Relaxed structures: LaYMn4Si4

In LaYMn4Si4, one Mn atom in 12 was replaced by V, Zn or Re. All runs used one cell of 30 atoms, in which the atoms and the lattice relaxed.

LaYMn4Si4 (P4/mmm), spin-polarized, relaxed in PBEsol:
{"group": "P4/mmm", "cell": {"a": 3.901, "c": 10.379}, "sites": [["La", "1a", 0, 0, 0], ["Mn", "4i", 0, 0.5, 0.2569], ["Si", "2g", 0, 0, 0.381], ["Si", "2h", 0.5, 0.5, 0.1316], ["Y", "1d", 0.5, 0.5, 0.5]]}

LaYMn4Si4 (started in P4/mmm), spin-polarized, relaxed in HSE06 (doubtful):
{"group": "Cmmm", "cell": {"a": 5.865, "b": 5.871, "c": 10.887}, "sites": [["La", "2a", 0, 0, 0], ["Mn", "8m", 0.25, 0.25, 0.2537], ["Si", "4k", 0, 0, 0.391], ["Si", "4l", 0, 0.5, 0.1118], ["Y", "2c", 0, 0.5, 0.5]]}

LaYMn4Si4 (started in P4/mmm), spin-polarized, relaxed in HSEsol (doubtful):
{"group": "Cmmm", "cell": {"a": 5.809, "b": 5.811, "c": 10.791}, "sites": [["La", "2a", 0, 0, 0], ["Mn", "8m", 0.25, 0.25, 0.2538], ["Si", "4k", 0, 0, 0.3908], ["Si", "4l", 0, 0.5, 0.1124], ["Y", "2c", 0, 0.5, 0.5]]}

V substituting for Mn in LaYMn4Si4 (P4/mmm), 1 in 12, spin-polarized, relaxed in r2SCAN (doubtful):
30
Lattice="4.0988 4.0965 0 -8.1933 4.0922 0 0 0 10.663" pbc="T T T"
La -4.096 4.094 0.004
Si -2.055 2.036 1.214
Si 2.056 2.059 1.214
Si -2.047 6.142 1.279
V 0.001 2.048 2.705
Mn -4.098 2.051 2.718
Mn -2.012 4.049 2.722
Mn -6.18 4.139 2.722
Mn 2.05 4.096 2.717
Mn -4.094 6.136 2.718
Si -4.096 4.094 4.119
Si 0.012 4.103 4.17
Si 4.088 4.089 4.17
Y -2.047 6.142 5.328
Y -2.044 2.044 5.364
Y 2.046 2.051 5.364
Si -4.096 4.094 6.524
Si -0.001 4.104 6.555
Si -4.092 8.18 6.555
Mn -4.101 2.05 7.946
Mn 0.001 2.048 7.945
Mn -6.136 4.085 7.944
Mn -2.056 4.103 7.944
Mn 2.05 4.096 7.943
Mn -4.09 6.138 7.946
Si -2.058 2.046 9.378
Si -6.134 6.141 9.378
Si -2.047 6.142 9.408
La 0.004 0.008 10.642
La -0.003 4.087 10.642

V substituting for Mn in LaYMn4Si4 (P4/mmm), 1 in 12, spin-polarized, relaxed in PBEsol:
30
Lattice="3.8987 3.8936 0 -7.7993 3.8955 0 0 0 10.4722" pbc="T T T"
La -3.9 3.895 0.01
Si -1.987 1.931 1.289
Si -5.813 5.859 1.289
Si -1.951 5.842 1.429
V 0 1.947 2.68
Mn -5.882 3.939 2.692
Mn -1.918 3.851 2.692
Mn 1.949 3.894 2.688
Mn 0.029 5.824 2.688
Mn -3.93 5.86 2.688
Si -3.9 3.895 3.964
Si 0.01 3.937 4.061
Si -3.912 7.747 4.061
Y -1.951 5.842 5.223
Y 1.944 1.942 5.275
Y -1.945 1.952 5.275
Si -3.9 3.895 6.458
Si -0.002 3.907 6.507
Si -3.899 7.776 6.507
Mn 0 1.947 7.793
Mn -3.906 1.965 7.784
Mn -5.835 3.891 7.78
Mn -1.965 3.899 7.78
Mn 1.949 3.894 7.787
Mn -3.894 5.825 7.784
Si -1.962 1.945 9.087
Si -5.838 5.844 9.087
Si -1.951 5.842 9.088
La -7.782 3.891 10.435
La -0.018 3.899 10.435

Zn substituting for Mn in LaYMn4Si4 (P4/mmm), 1 in 12, spin-polarized, relaxed in r2SCAN (doubtful: the cells may be in different spin or electronic states, so their differences needn't come from the stated change):
30
Lattice="4.1112 4.1107 0 -8.2241 4.1123 0 0 0 10.555" pbc="T T T"
La -0.001 0.011 0.007
La 0.001 4.1 0.007
Si -2.087 2.055 1.239
Si -6.138 6.168 1.239
Si -2.057 6.167 1.241
Mn -4.14 2.086 2.689
Zn 0 2.056 2.701
Mn -6.162 4.107 2.687
Mn -2.063 4.117 2.687
Mn 2.055 4.111 2.679
Mn -4.085 6.138 2.689
Si -4.112 4.112 4.098
Si -0.002 4.145 4.081
Si -4.111 8.189 4.081
Y -2.059 2.05 5.287
Y 2.058 2.061 5.287
Y -2.057 6.167 5.282
Si -0.001 0.01 6.475
Si -4.112 4.112 6.488
Si 0 4.101 6.475
Mn 0 2.056 7.861
Mn -6.173 4.112 7.867
Mn -2.052 4.111 7.867
Mn 2.055 4.111 7.862
Mn -4.112 6.178 7.862
Mn -0.002 6.156 7.862
Si -2.062 2.053 9.297
Si -6.163 6.171 9.297
Si -2.057 6.167 9.301
La -4.112 4.112 10.552

Zn substituting for Mn in LaYMn4Si4 (P4/mmm), 1 in 12, spin-polarized, relaxed in PBEsol:
30
Lattice="3.9148 3.9168 0 -7.8142 3.9015 0 0 0 10.3915" pbc="T T T"
Si -2.048 1.949 1.324
Si -5.761 5.864 1.324
Si -1.947 5.865 1.346
Mn -3.935 1.979 2.663
Zn 0.003 1.956 2.673
Mn -5.861 3.903 2.662
Mn -1.948 3.911 2.662
Mn 1.96 3.914 2.664
Mn -3.874 5.834 2.663
Si -3.905 3.907 3.968
Si 0.007 4.007 3.998
Si -3.902 7.723 3.998
Y -1.954 1.963 5.212
Y -5.855 5.85 5.212
Y -1.947 5.865 5.217
Si -0.002 0.005 6.438
Si -3.905 3.907 6.434
Si 0.007 3.906 6.438
Mn 0.003 1.956 7.729
Mn -5.86 3.907 7.729
Mn -1.949 3.906 7.729
Mn 1.96 3.914 7.73
Mn -3.896 5.861 7.722
Mn 0.002 5.869 7.722
Si -1.957 1.949 9.021
Si 1.962 1.963 9.021
Si -1.947 5.865 9.029
La 0.011 0.01 10.383
La -3.905 3.907 10.369
La -0.006 3.902 10.383

Zn substituting for Mn in LaYMn4Si4 (P4/mmm), 1 in 12, spin-polarized, relaxed in HSE06:
30
Lattice="4.1474 4.1422 0 -8.2993 4.1468 0 0 0 10.843" pbc="T T T"
La -0.003 0.008 0.012
La -4.15 4.145 0.003
La 0.002 4.136 0.012
Si -2.094 2.075 1.233
Si -6.207 6.216 1.233
Si -2.077 6.216 1.21
Mn 2.073 4.143 2.743
Mn -4.17 2.095 2.755
Zn -0.001 2.072 2.754
Mn -6.221 4.15 2.752
Mn -2.08 4.141 2.752
Mn -4.131 6.195 2.755
Si -0.001 4.158 4.216
Si -4.153 8.274 4.216
Si -4.15 4.145 4.25
Y -2.076 2.065 5.419
Y 2.075 2.079 5.419
Y -2.077 6.216 5.418
Si -0.001 0.009 6.588
Si -4.15 4.145 6.612
Si -0.001 4.134 6.588
Mn -0.001 2.072 8.089
Mn -6.228 4.149 8.093
Mn -2.073 4.142 8.093
Mn 2.073 4.143 8.089
Mn -4.155 6.227 8.091
Mn 0.001 6.205 8.091
Si -2.078 2.071 9.634
Si 2.076 2.073 9.634
Si -2.077 6.216 9.627

Zn substituting for Mn in LaYMn4Si4 (P4/mmm), 1 in 12, spin-polarized, relaxed in HSEsol:
30
Lattice="4.1058 4.1017 0 -8.2168 4.1069 0 0 0 10.7438" pbc="T T T"
La -0.003 0.008 0.015
La -4.109 4.105 0.004
La 0.001 4.095 0.015
Si -2.075 2.055 1.229
Si -6.144 6.156 1.229
Si -2.056 6.156 1.207
Mn -4.128 2.075 2.73
Zn -0.001 2.052 2.731
Mn -6.16 4.111 2.727
Mn -2.059 4.099 2.727
Mn 2.052 4.103 2.717
Mn -4.09 6.135 2.73
Si -4.109 4.105 4.205
Si -0.001 4.119 4.172
Si -4.112 8.193 4.172
Y -2.056 2.045 5.366
Y 2.055 2.058 5.366
Y -2.056 6.156 5.367
Si -0.001 0.01 6.532
Si 0 4.094 6.532
Si -4.109 4.105 6.555
Mn -0.001 2.052 8.015
Mn -6.166 4.11 8.019
Mn -2.052 4.101 8.019
Mn 2.052 4.103 8.015
Mn 0.002 6.145 8.016
Mn -4.115 6.167 8.016
Si -2.057 2.05 9.541
Si 2.056 2.053 9.541
Si -2.056 6.156 9.533

Re substituting for Mn in LaYMn4Si4 (P4/mmm), 1 in 12, spin-polarized, relaxed in r2SCAN:
30
Lattice="3.9566 3.9556 0 -7.9133 3.9556 0 0 0 10.7371" pbc="T T T"
Si -1.973 1.991 1.371
Si -5.94 5.921 1.371
Si -1.978 5.933 1.371
Mn -3.96 1.984 2.763
Re 0 1.978 2.765
Mn -5.915 3.935 2.762
Mn -1.998 3.977 2.762
Mn 1.978 3.956 2.759
Mn -3.953 5.928 2.763
Si -7.903 3.955 4.157
Si -3.957 3.956 4.163
Si -0.01 3.956 4.157
Y -1.976 1.977 5.397
Y 1.976 1.978 5.397
Y -1.978 5.933 5.389
Si -3.957 3.956 6.617
Si -0.001 3.958 6.618
Si -3.956 7.908 6.618
Mn 0 1.978 7.971
Mn -5.934 3.951 7.978
Mn -1.98 3.96 7.978
Mn 1.978 3.956 7.98
Mn -3.96 5.937 7.975
Mn 0.004 5.93 7.975
Si -1.977 1.982 9.321
Si -5.937 5.93 9.321
Si -1.978 5.933 9.326
La -3.957 3.956 10.717
La 0.006 3.954 10.71
La 3.95 3.957 10.71

Re substituting for Mn in LaYMn4Si4 (P4/mmm), 1 in 12, spin-polarized, relaxed in PBEsol:
30
Lattice="3.9107 3.9125 0 -7.8218 3.9129 0 0 0 10.4267" pbc="T T T"
Si -1.993 1.958 1.314
Si -5.829 5.867 1.314
Si -1.956 5.869 1.367
Mn -3.912 1.961 2.676
Re 0 1.956 2.673
Mn -5.863 3.914 2.674
Mn -1.959 3.912 2.674
Mn 1.955 3.913 2.674
Mn -3.91 5.865 2.676
Si -3.911 3.913 3.98
Si -0.005 3.953 4.018
Si -3.906 7.785 4.018
Y -1.957 1.957 5.25
Y -5.865 5.869 5.25
Y -1.956 5.869 5.222
Si -3.911 3.913 6.452
Si -0.003 3.916 6.473
Si -3.909 7.822 6.473
Mn -3.915 1.961 7.75
Mn 0 1.956 7.754
Mn -5.859 3.908 7.753
Mn -1.963 3.918 7.753
Mn 1.955 3.913 7.755
Mn -3.907 5.864 7.75
Si -1.961 1.957 9.045
Si -5.861 5.868 9.045
Si -1.956 5.869 9.055
La -7.818 3.913 10.393
La -3.911 3.913 10.415
La -0.004 3.912 10.393

Re substituting for Mn in LaYMn4Si4 (P4/mmm), 1 in 12, spin-polarized, relaxed in HSE06 (doubtful):
30
Lattice="4.1241 4.1301 0 -8.2591 4.141 0 0 0 10.8609" pbc="T T T"
La -4.131 4.137 0.005
La -0.001 4.138 0.004
La -4.137 8.267 0.004
Si -2.069 6.202 1.212
Si -1.973 2.06 1.286
Si 1.969 2.074 1.286
Re -0.002 2.067 2.763
Mn -2.039 4.111 2.752
Mn 2.06 4.132 2.755
Mn -6.224 4.163 2.752
Mn -4.133 6.209 2.758
Mn -0.006 6.196 2.758
Si -0.012 0.094 4.2
Si 0.009 4.04 4.2
Si -4.131 4.137 4.253
Y -2.056 2.066 5.418
Y 2.052 2.068 5.418
Y -2.069 6.202 5.428
Si -4.131 4.137 6.623
Si -0.007 4.139 6.58
Si -4.132 8.266 6.58
Mn -0.002 2.067 8.093
Mn -6.199 4.139 8.106
Mn -2.064 4.135 8.106
Mn 2.06 4.132 8.103
Mn -4.152 6.22 8.104
Mn 0.013 6.185 8.104
Si -2.069 6.202 9.632
Si -2.058 2.075 9.669
Si 2.055 2.059 9.669

Re substituting for Mn in LaYMn4Si4 (P4/mmm), 1 in 12, spin-polarized, relaxed in HSEsol (doubtful):
30
Lattice="4.0837 4.0897 0 -8.1782 4.1005 0 0 0 10.7686" pbc="T T T"
La -4.091 4.097 0.008
La -0.002 4.097 0.004
La -4.096 8.186 0.004
Si -2.049 6.142 1.206
Si -1.962 2.039 1.276
Si 1.958 2.054 1.276
Re -0.002 2.047 2.74
Mn -6.163 4.122 2.73
Mn -2.019 4.072 2.73
Mn 2.04 4.091 2.733
Mn -4.091 6.146 2.735
Mn -0.007 6.137 2.735
Si -0.013 0.083 4.165
Si 0.009 4.01 4.165
Si -4.091 4.097 4.213
Y -2.037 2.046 5.373
Y 2.033 2.047 5.373
Y -2.049 6.142 5.38
Si -0.007 4.099 6.532
Si -4.092 8.184 6.532
Si -4.091 4.097 6.569
Mn -0.002 2.047 8.023
Mn -6.137 4.098 8.037
Mn -2.044 4.096 8.037
Mn 2.04 4.091 8.033
Mn 0.012 6.125 8.034
Mn -4.11 6.158 8.034
Si -2.049 6.142 9.545
Si 2.036 2.039 9.578
Si -2.039 2.054 9.578
